Relaxed structures: Ni9Si2Sb

One point defect at a time was put into Ni9Si2Sb: Sb-on-Si antisite; Sb-on-Ni antisite (site 4 of 4); Sb vacancy. The perfect cell has 48 atoms. Its lattice was held, and the atoms relaxed.

Ni9Si2Sb (P4/mmm), relaxed in PBEsol:
{"group": "P4/mmm", "cell": {"a": 3.548, "c": 10.539}, "sites": [["Ni", "1a", 0, 0, 0], ["Ni", "2e", 0, 0.5, 0.5], ["Ni", "2g", 0, 0, 0.3396], ["Ni", "4i", 0, 0.5, 0.1814], ["Sb", "1c", 0.5, 0.5, 0], ["Si", "2h", 0.5, 0.5, 0.3412]]}

Ni9Si2Sb (P4/mmm), relaxed in r2SCAN+rVV10:
{"group": "P4/mmm", "cell": {"a": 3.545, "c": 10.523}, "sites": [["Ni", "1a", 0, 0, 0], ["Ni", "2e", 0, 0.5, 0.5], ["Ni", "2g", 0, 0, 0.3398], ["Ni", "4i", 0, 0.5, 0.1817], ["Sb", "1c", 0.5, 0.5, 0], ["Si", "2h", 0.5, 0.5, 0.3413]]}

A neutral Sb-on-Si antisite in Ni9Si2Sb (P4/mmm), 48-atom cell, relaxed in r2SCAN:
{"group": "I4mm", "cell": {"a": 7.112, "c": 21.107}, "sites": [["Ni", "8c", 0.244, 0.244, 0.9198], ["Ni", "8c", 0.2488, 0.2488, 0.0809], ["Ni", "8c", 0.2497, 0.2497, 0.7493], ["Ni", "8d", 0, 0.248, 0.0008], ["Ni", "8d", 0, 0.2482, 0.8399], ["Ni", "8d", 0, 0.2493, 0.659], ["Ni", "8d", 0, 0.2494, 0.1593], ["Ni", "8d", 0, 0.2593, 0.503], ["Ni", "8d", 0, 0.2595, 0.3379], ["Sb", "2a", 0, 0, 0.25], ["Sb", "2a", 0, 0, 0.4205], ["Sb", "2a", 0, 0, 0.7496], ["Sb", "4b", 0, 0.5, 0.248], ["Si", "2a", 0, 0, 0.0798], ["Si", "2a", 0, 0, 0.5799], ["Si", "2a", 0, 0, 0.9207], ["Si", "4b", 0, 0.5, 0.0813], ["Si", "4b", 0, 0.5, 0.4206]]}

A neutral Sb-on-Si antisite in Ni9Si2Sb (P4/mmm), 48-atom cell, relaxed in PBEsol:
{"group": "I4mm", "cell": {"a": 7.097, "c": 21.079}, "sites": [["Ni", "8c", 0.2441, 0.2441, 0.9197], ["Ni", "8c", 0.2489, 0.2489, 0.081], ["Ni", "8c", 0.2497, 0.2497, 0.7493], ["Ni", "8d", 0, 0.2481, 0.0008], ["Ni", "8d", 0, 0.2484, 0.8397], ["Ni", "8d", 0, 0.2493, 0.6592], ["Ni", "8d", 0, 0.2493, 0.1595], ["Ni", "8d", 0, 0.259, 0.5029], ["Ni", "8d", 0, 0.2591, 0.3378], ["Sb", "2a", 0, 0, 0.25], ["Sb", "2a", 0, 0, 0.4204], ["Sb", "2a", 0, 0, 0.7496], ["Sb", "4b", 0, 0.5, 0.248], ["Si", "2a", 0, 0, 0.0799], ["Si", "2a", 0, 0, 0.58], ["Si", "2a", 0, 0, 0.9206], ["Si", "4b", 0, 0.5, 0.0813], ["Si", "4b", 0, 0.5, 0.4205]]}

A neutral Sb-on-Si antisite in Ni9Si2Sb (P4/mmm), 48-atom cell, relaxed in r2SCAN+rVV10:
{"group": "I4mm", "cell": {"a": 7.091, "c": 21.046}, "sites": [["Ni", "8c", 0.244, 0.244, 0.9198], ["Ni", "8c", 0.2489, 0.2489, 0.0809], ["Ni", "8c", 0.2497, 0.2497, 0.7493], ["Ni", "8d", 0, 0.2481, 0.0008], ["Ni", "8d", 0, 0.2483, 0.8398], ["Ni", "8d", 0, 0.2493, 0.6591], ["Ni", "8d", 0, 0.2493, 0.1594], ["Ni", "8d", 0, 0.2591, 0.503], ["Ni", "8d", 0, 0.2592, 0.3379], ["Sb", "2a", 0, 0, 0.25], ["Sb", "2a", 0, 0, 0.4204], ["Sb", "2a", 0, 0, 0.7496], ["Sb", "4b", 0, 0.5, 0.248], ["Si", "2a", 0, 0, 0.0799], ["Si", "2a", 0, 0, 0.5799], ["Si", "2a", 0, 0, 0.9206], ["Si", "4b", 0, 0.5, 0.0813], ["Si", "4b", 0, 0.5, 0.4206]]}

A neutral Sb-on-Ni antisite (site 4 of 4) in Ni9Si2Sb (P4/mmm), 48-atom cell, relaxed in r2SCAN:
48
Lattice="0 7.1117 0 -7.1117 0 0 3.5559 3.5559 10.5533" pbc="T T T"
Ni -3.556 3.625 0.045
Ni -3.556 7.043 0.045
Ni 0 5.334 1.818
Ni -3.556 1.778 1.872
Ni -5.318 3.537 1.929
Ni -1.793 3.537 1.929
Ni -5.318 7.131 1.929
Ni -1.793 7.131 1.929
Ni -3.556 5.334 1.976
Sb 0 1.778 2.085
Ni -3.556 3.543 3.61
Ni 0 3.782 3.646
Si -5.333 5.334 3.596
Si -1.779 5.334 3.596
Ni 0 6.886 3.646
Ni -3.556 7.124 3.61
Si -5.043 1.778 3.769
Si -2.069 1.778 3.769
Ni 0 1.778 5.043
Ni -3.556 5.334 5.199
Ni -1.776 3.566 5.29
Ni 1.776 3.566 5.29
Ni -1.776 7.102 5.29
Ni 1.776 7.102 5.29
Ni 0 5.334 5.526
Ni -3.556 8.89 5.503
Ni 0 3.375 6.929
Ni 0 7.293 6.929
Ni -3.556 3.655 6.968
Si -1.863 5.334 6.951
Si 1.863 5.334 6.951
Ni -3.556 7.012 6.968
Si -1.714 8.89 6.966
Si 1.714 8.89 6.966
Ni 0 5.334 8.37
Ni -3.556 8.89 8.518
Ni -1.771 3.531 8.596
Ni 1.771 3.531 8.596
Ni -1.771 7.136 8.596
Ni 1.771 7.136 8.596
Ni -3.556 5.334 8.682
Ni 0 8.89 8.726
Sb -1.632 5.334 10.363
Sb 1.632 5.334 10.363
Ni -3.556 3.632 10.53
Ni -3.556 7.035 10.53
Sb -1.827 8.89 10.533
Sb 1.827 8.89 10.533

A neutral Sb-on-Ni antisite (site 4 of 4) in Ni9Si2Sb (P4/mmm), 48-atom cell, relaxed in PBEsol:
48
Lattice="0 7.097 0 -7.097 0 0 3.5485 3.5485 10.5394" pbc="T T T"
Ni -3.548 3.618 0.041
Ni -3.548 7.027 0.041
Ni 0 5.323 1.812
Ni -3.548 1.774 1.866
Ni -5.306 3.532 1.919
Ni -1.791 3.532 1.919
Ni -5.306 7.113 1.919
Ni -1.791 7.113 1.919
Ni -3.548 5.323 1.964
Sb 0 1.774 2.072
Ni -3.548 3.538 3.601
Ni 0 3.77 3.638
Si -5.321 5.323 3.588
Si -1.776 5.323 3.588
Ni 0 6.875 3.638
Ni -3.548 7.108 3.601
Si -5.038 1.774 3.762
Si -2.059 1.774 3.762
Ni 0 1.774 5.04
Ni -3.548 5.323 5.195
Ni -1.773 3.559 5.283
Ni 1.773 3.559 5.283
Ni -1.773 7.086 5.283
Ni 1.773 7.086 5.283
Ni 0 5.323 5.514
Ni -3.548 8.871 5.491
Ni 0 3.372 6.923
Si -1.857 5.323 6.944
Si 1.857 5.323 6.944
Ni 0 7.273 6.923
Ni -3.548 3.645 6.962
Ni -3.548 7.001 6.962
Si -1.712 8.871 6.959
Si 1.712 8.871 6.959
Ni 0 5.323 8.37
Ni -3.548 8.871 8.516
Ni -1.767 3.525 8.591
Ni 1.767 3.525 8.591
Ni -1.767 7.12 8.591
Ni 1.767 7.12 8.591
Ni -3.548 5.323 8.677
Ni 0 8.871 8.718
Sb -1.629 5.323 10.355
Sb 1.629 5.323 10.355
Ni -3.548 3.623 10.515
Ni -3.548 7.022 10.515
Sb -1.824 8.871 10.519
Sb 1.824 8.871 10.519

A neutral Sb-on-Ni antisite (site 4 of 4) in Ni9Si2Sb (P4/mmm), 48-atom cell, relaxed in r2SCAN+rVV10:
48
Lattice="0 7.0905 0 -7.0905 0 0 3.5453 3.5453 10.5231" pbc="T T T"
Ni -3.545 3.614 0.04
Ni -3.545 7.022 0.04
Ni 0 5.318 1.822
Ni -3.545 1.773 1.865
Ni -5.3 3.526 1.919
Ni -1.79 3.526 1.919
Ni -5.3 7.11 1.919
Ni -1.79 7.11 1.919
Ni -3.545 5.318 1.965
Sb 0 1.773 2.063
Ni -3.545 3.535 3.598
Ni 0 3.749 3.632
Si -5.321 5.318 3.586
Si -1.77 5.318 3.586
Ni 0 6.887 3.632
Ni -3.545 7.101 3.598
Si -5.038 1.773 3.755
Si -2.053 1.773 3.755
Ni 0 1.773 5.05
Ni -3.545 5.318 5.189
Ni -1.772 3.556 5.275
Ni 1.772 3.556 5.275
Ni -1.772 7.08 5.275
Ni 1.772 7.08 5.275
Ni 0 5.318 5.488
Ni -3.545 8.863 5.478
Ni 0 3.38 6.912
Ni -3.545 3.638 6.95
Si -1.852 5.318 6.932
Si 1.852 5.318 6.932
Ni -3.545 6.998 6.95
Ni 0 7.256 6.912
Si -1.709 8.863 6.946
Si 1.709 8.863 6.946
Ni 0 5.318 8.362
Ni -3.545 8.863 8.506
Ni -1.766 3.52 8.575
Ni 1.766 3.52 8.575
Ni -1.766 7.115 8.575
Ni 1.766 7.115 8.575
Ni -3.545 5.318 8.656
Ni 0 8.863 8.696
Sb -1.628 5.318 10.336
Sb 1.628 5.318 10.336
Ni -3.545 3.621 10.501
Ni -3.545 7.015 10.501
Sb -1.821 8.863 10.505
Sb 1.821 8.863 10.505

A neutral Sb vacancy in Ni9Si2Sb (P4/mmm), 48-atom cell, relaxed in r2SCAN:
{"group": "I4/mmm", "cell": {"a": 7.112, "c": 21.107}, "sites": [["Ni", "8h", 0.2398, 0.2398, 0.5], ["Ni", "16m", 0.2497, 0.2497, 0.1698], ["Ni", "16n", 0, 0.245, 0.4104], ["Ni", "16n", 0, 0.2494, 0.0908], ["Ni", "16n", 0, 0.2509, 0.2504], ["Sb", "2a", 0, 0, 0], ["Sb", "4c", 0, 0.5, 0], ["Si", "4e", 0, 0, 0.1712], ["Si", "4e", 0, 0, 0.3315], ["Si", "8g", 0, 0.5, 0.1681]]}

A neutral Sb vacancy in Ni9Si2Sb (P4/mmm), 48-atom cell, relaxed in PBEsol:
{"group": "I4/mmm", "cell": {"a": 7.097, "c": 21.079}, "sites": [["Ni", "8h", 0.239, 0.239, 0], ["Ni", "16m", 0.2497, 0.2497, 0.3303], ["Ni", "16n", 0, 0.2447, 0.0892], ["Ni", "16n", 0, 0.2494, 0.4096], ["Ni", "16n", 0, 0.251, 0.2496], ["Sb", "2b", 0, 0, 0.5], ["Sb", "4c", 0, 0.5, 0], ["Si", "4e", 0, 0, 0.1686], ["Si", "4e", 0, 0, 0.3289], ["Si", "8g", 0, 0.5, 0.1678]]}

A neutral Sb vacancy in Ni9Si2Sb (P4/mmm), 48-atom cell, relaxed in r2SCAN+rVV10:
{"group": "I4/mmm", "cell": {"a": 7.091, "c": 21.046}, "sites": [["Ni", "8h", 0.2394, 0.2394, 0.5], ["Ni", "16m", 0.2498, 0.2498, 0.1698], ["Ni", "16n", 0, 0.2447, 0.4107], ["Ni", "16n", 0, 0.2495, 0.0906], ["Ni", "16n", 0, 0.2509, 0.2504], ["Sb", "2a", 0, 0, 0], ["Sb", "4c", 0, 0.5, 0], ["Si", "4e", 0, 0, 0.1711], ["Si", "4e", 0, 0, 0.3315], ["Si", "8g", 0, 0.5, 0.168]]}
